Relaxed structures: MgZn5O6

In MgZn5O6, every Mg atom was replaced by Ca, Cu or Cd. Each began in the structure of MgZn5O6, and the atoms and the lattice relaxed within its symmetry.

CdZn5O6 (Cm), relaxed in PBE (VASP):
{"group": "Cm", "cell": {"a": 12.273, "b": 3.335, "c": 7.948, "beta": 104.84}, "sites": [["Cd", "2a", 0.2753, 0.5, 0.5558], ["O", "2a", 0.0952, 0.5, 0.0731], ["O", "2a", 0.141, 0.5, 0.6947], ["O", "2a", 0.2627, 0, 0.3735], ["O", "2a", 0.3178, 0, 0.0116], ["O", "2a", 0.4373, 0.5, 0.7543], ["O", "2a", 0.4878, 0.5, 0.3509], ["Zn", "2a", 0.0517, 0, 0.6143], ["Zn", "2a", 0.109, 0, 0.2167], ["Zn", "2a", 0.2212, 0.5, 0.9508], ["Zn", "2a", 0.3936, 0, 0.2697], ["Zn", "2a", 0.4467, 0, 0.8953]]}

CdZn5O6 (Cm), held on the lattice of MgZn5O6, relaxed in PBE (VASP):
{"group": "Cm", "cell": {"a": 11.995, "b": 3.294, "c": 7.761, "beta": 104.58}, "sites": [["Cd", "2a", 0.2751, 0.5, 0.5558], ["O", "2a", 0.095, 0.5, 0.0743], ["O", "2a", 0.1396, 0.5, 0.6955], ["O", "2a", 0.2632, 0, 0.3732], ["O", "2a", 0.3169, 0, 0.0106], ["O", "2a", 0.4373, 0.5, 0.7556], ["O", "2a", 0.4874, 0.5, 0.3509], ["Zn", "2a", 0.0519, 0, 0.6135], ["Zn", "2a", 0.109, 0, 0.2161], ["Zn", "2a", 0.2219, 0.5, 0.9518], ["Zn", "2a", 0.3952, 0, 0.2689], ["Zn", "2a", 0.4468, 0, 0.8944]]}
